Relaxed structures: MnSnO3

In MnSnO3, one Sn atom in 8 was replaced by Cr or Nb. All runs used one cell of 40 atoms, in which the atoms and the lattice relaxed.

MnSnO3 (R-3), spin-polarized, relaxed in r2SCAN:
{"group": "R-3", "cell": {"a": 5.361, "c": 14.483}, "sites": [["Mn", "6c", 0, 0, 0.3624], ["O", "18f", 0.0157, 0.3087, 0.7537], ["Sn", "6c", 0, 0, 0.1512]]}

MnSnO3 (R-3), spin-polarized, relaxed in r2SCAN+rVV10:
{"group": "R-3", "cell": {"a": 5.352, "c": 14.399}, "sites": [["Mn", "6c", 0, 0, 0.3625], ["O", "18f", 0.0154, 0.7071, 0.7534], ["Sn", "6c", 0, 0, 0.1508]]}

Cr substituting for Sn in MnSnO3 (R-3), 1 in 8, spin-polarized, relaxed in r2SCAN:
{"group": "R3", "cell": {"a": 10.634, "c": 14.377}, "sites": [["Cr", "3a", 0, 0, 0.1555], ["Mn", "3a", 0, 0, 0.3545], ["Mn", "3a", 0, 0, 0.6358], ["Mn", "9b", 0.0002, 0.5006, 0.6377], ["Mn", "9b", 0.1688, 0.3411, 0.6951], ["O", "9b", 0.0043, 0.8564, 0.2466], ["O", "9b", 0.0077, 0.3547, 0.2477], ["O", "9b", 0.0108, 0.8213, 0.5809], ["O", "9b", 0.0154, 0.1706, 0.0897], ["O", "9b", 0.0181, 0.6805, 0.0861], ["O", "9b", 0.1553, 0.0056, 0.7529], ["O", "9b", 0.1622, 0.4814, 0.087], ["O", "9b", 0.1744, 0.687, 0.5794], ["Sn", "3a", 0, 0, 0.8479], ["Sn", "9b", 0.0015, 0.5015, 0.1502], ["Sn", "9b", 0.0069, 0.503, 0.8489]]}

Cr substituting for Sn in MnSnO3 (R-3), 1 in 8, spin-polarized, relaxed in PBE:
{"group": "R3", "cell": {"a": 10.734, "c": 14.544}, "sites": [["Cr", "3a", 0, 0, 0.1561], ["Mn", "3a", 0, 0, 0.3549], ["Mn", "3a", 0, 0, 0.6359], ["Mn", "9b", 0.1664, 0.8319, 0.9705], ["Mn", "9b", 0.1689, 0.3431, 0.6959], ["O", "9b", 0.0029, 0.8562, 0.2466], ["O", "9b", 0.0055, 0.3527, 0.2481], ["O", "9b", 0.0108, 0.8235, 0.5805], ["O", "9b", 0.0141, 0.1674, 0.0907], ["O", "9b", 0.0174, 0.6809, 0.0851], ["O", "9b", 0.1549, 0.0037, 0.7526], ["O", "9b", 0.1619, 0.4807, 0.0857], ["O", "9b", 0.1727, 0.6857, 0.5802], ["Sn", "3a", 0, 0, 0.8483], ["Sn", "9b", 0.0015, 0.5015, 0.1499], ["Sn", "9b", 0.0068, 0.5029, 0.849]]}

Cr substituting for Sn in MnSnO3 (R-3), 1 in 8, spin-polarized, relaxed in r2SCAN+rVV10:
{"group": "R3", "cell": {"a": 10.614, "c": 14.296}, "sites": [["Cr", "3a", 0, 0, 0.1552], ["Mn", "3a", 0, 0, 0.3546], ["Mn", "3a", 0, 0, 0.6355], ["Mn", "9b", 0.0007, 0.5007, 0.6376], ["Mn", "9b", 0.1687, 0.3408, 0.6951], ["O", "9b", 0.0038, 0.8561, 0.2469], ["O", "9b", 0.0077, 0.3548, 0.248], ["O", "9b", 0.0111, 0.8213, 0.5814], ["O", "9b", 0.0155, 0.1709, 0.0893], ["O", "9b", 0.0181, 0.6806, 0.0858], ["O", "9b", 0.1551, 0.0055, 0.7525], ["O", "9b", 0.1627, 0.4817, 0.0869], ["O", "9b", 0.1744, 0.6872, 0.5796], ["Sn", "3a", 0, 0, 0.8481], ["Sn", "9b", 0.0016, 0.5014, 0.1497], ["Sn", "9b", 0.007, 0.5032, 0.8494]]}

Nb substituting for Sn in MnSnO3 (R-3), 1 in 8, spin-polarized, relaxed in r2SCAN:
{"group": "R3", "cell": {"a": 10.746, "c": 14.411}, "sites": [["Mn", "3a", 0, 0, 0.3595], ["Mn", "3a", 0, 0, 0.6388], ["Mn", "9b", 0.1668, 0.3344, 0.6958], ["Mn", "9b", 0.1669, 0.8305, 0.9703], ["Nb", "3a", 0, 0, 0.1471], ["O", "9b", 0.0065, 0.3527, 0.2468], ["O", "9b", 0.009, 0.8551, 0.2446], ["O", "9b", 0.0145, 0.8274, 0.5804], ["O", "9b", 0.0207, 0.6793, 0.0865], ["O", "9b", 0.0212, 0.177, 0.0883], ["O", "9b", 0.1536, 0.0064, 0.7543], ["O", "9b", 0.1589, 0.4797, 0.0865], ["O", "9b", 0.1734, 0.6865, 0.5804], ["Sn", "3a", 0, 0, 0.8507], ["Sn", "9b", 0.1667, 0.3338, 0.4839], ["Sn", "9b", 0.1677, 0.8317, 0.1835]]}

Nb substituting for Sn in MnSnO3 (R-3), 1 in 8, spin-polarized, relaxed in PBE (doubtful):
{"group": "R3", "cell": {"a": 10.855, "c": 14.617}, "sites": [["Mn", "3a", 0, 0, 0.3615], ["Mn", "3a", 0, 0, 0.6394], ["Mn", "9b", 0, 0.5006, 0.3608], ["Mn", "9b", 0.1671, 0.8278, 0.9694], ["Nb", "3a", 0, 0, 0.1474], ["O", "9b", 0.0028, 0.3495, 0.247], ["O", "9b", 0.0084, 0.8581, 0.2459], ["O", "9b", 0.0137, 0.1668, 0.0897], ["O", "9b", 0.0157, 0.8293, 0.581], ["O", "9b", 0.0207, 0.6824, 0.0859], ["O", "9b", 0.1529, 0.0042, 0.753], ["O", "9b", 0.1594, 0.4782, 0.0856], ["O", "9b", 0.1703, 0.684, 0.5808], ["Sn", "3a", 0, 0, 0.8511], ["Sn", "9b", 0.1672, 0.8327, 0.4828], ["Sn", "9b", 0.1678, 0.8319, 0.185]]}

Nb substituting for Sn in MnSnO3 (R-3), 1 in 8, spin-polarized, relaxed in r2SCAN+rVV10:
{"group": "R3", "cell": {"a": 10.728, "c": 14.318}, "sites": [["Mn", "3a", 0, 0, 0.3596], ["Mn", "3a", 0, 0, 0.6386], ["Mn", "9b", 0.1668, 0.3345, 0.6961], ["Mn", "9b", 0.167, 0.8305, 0.9702], ["Nb", "3a", 0, 0, 0.1463], ["O", "9b", 0.0064, 0.3528, 0.2472], ["O", "9b", 0.0087, 0.8552, 0.2448], ["O", "9b", 0.0147, 0.8276, 0.5808], ["O", "9b", 0.0208, 0.6795, 0.0861], ["O", "9b", 0.0215, 0.1776, 0.0878], ["O", "9b", 0.1533, 0.0062, 0.754], ["O", "9b", 0.1591, 0.4798, 0.0861], ["O", "9b", 0.1731, 0.6865, 0.5808], ["Sn", "3a", 0, 0, 0.8513], ["Sn", "9b", 0.1667, 0.3338, 0.4835], ["Sn", "9b", 0.1676, 0.8317, 0.184]]}
